Computed properties of MnNiAgGa (P4mm)

The starting structure is that of MnZn (Pm-3m), with half of the Mn replaced by Ni and Zn replaced by equal parts of Ag and Ga in one ordered arrangement.

Method
PBE: plane-wave DFT (Quantum ESPRESSO), gave the structure

Computing times, on virtual CPUs of a shared server
Method | k-points | One run
PBE (Quantum ESPRESSO) | 13×13×6 | 3.9 min on 8 CPUs
One run is the wall time to compute the 4-atom cell from scratch, at fixed geometry with those k-points, plus any analysis of its bands, orbitals and charges, which differs between methods.

The density of states is a broadened average over interpolated bands, and can be 20% or more from the value at the Fermi level itself. The formation energy's elemental references include antiferromagnetic fcc Mn. The Fermi velocity is from interpolated bands, which at times puts it 10 to 20% too low. Bulk MnNiAgGa was computed with parallel spins. At its relaxed geometry under PBE, the lower of two antiparallel starts ends within 15 meV per magnetic atom, so the true order is left open.

Structure
The crystal is tetragonal (P4mm). Its primitive cell in extended XYZ format, in Å:
4
Lattice="2.8702 0 0 0 2.8702 0 0 0 6.9065" pbc="T T T"
Mn 0 0 3.619
Ni 0 0 6.7
Ga 1.435 1.435 5.305
Ag 1.435 1.435 1.643

Properties
Property | PBE
Formation energy (eV/atom) | −0.036
Spin moment per atom (μB) | 0.82
Volume per atom (Å³) | 14.22
Density of states at E_F (states/eV per atom) | 0.61
Mean Fermi velocity (10⁵ m/s) | 3.6

It has no band gap in PBE, and the states at the Fermi level are mainly Mn d and Ni d. The machine-learned potential MACE-MPA-0 has no result, as it relaxes the parent to another structure.